Computed properties of Sn3Si4Ge7 (Cm)

The starting structure is that of SiGe (F-43m), with 3/7 of the Si replaced by Sn in one ordered arrangement.

Structure relaxed by PBEsol in the program GPAW. Relaxed separately: the machine-learned potential MACE-MPA-0.

Computing times, on virtual CPUs of a shared server
Method | k-points | One run
PBEsol (GPAW) | 6×6×3 | 4.1 min on 8 CPUs
r2SCAN (VASP) | 6×6×3 | not given
MACE-MPA-0 | n/a | under 1 s on 1 CPU
One run is the wall time to compute the 14-atom cell from scratch, at fixed geometry with those k-points, plus any analysis of its bands, orbitals and charges, which differs between methods.

The crystal is monoclinic (Cm). Its primitive cell in POSCAR format:
Sn3Si4Ge7
1.0
0 -4.0931 0
-8.8877 2.0465 -0.0065
3.7354 0 -9.2989
Si Ge Sn
4 7 3
Direct
0.0088 0.0176 0.013
0.7148 0.4296 0.1526
0.4262 0.8524 0.2761
0.1339 0.2679 0.4165
0.8734 0.7468 0.8368
0.6999 0.3997 0.3822
0.5765 0.153 0.9817
0.4269 0.8538 0.515
0.2833 0.5666 0.1235
0.1465 0.2931 0.664
0.9945 0.9891 0.2448
0.8518 0.7035 0.5632
0.5719 0.1438 0.7145
0.2916 0.5831 0.8662

Si has 4 Ge at 2.39 to 2.46 Å; Sn has 4 Ge at 2.59 to 2.65 Å.

Property | Method and value
Formation energy (eV/atom) | PBEsol gives 0.058, MACE-MPA-0 gives 0.064
Bulk modulus (GPa) | MACE-MPA-0 gives 61

At 0 K, MACE-MPA-0 finds no imaginary vibration in a supercell of 56 atoms. In PBEsol it is unstable against its elements.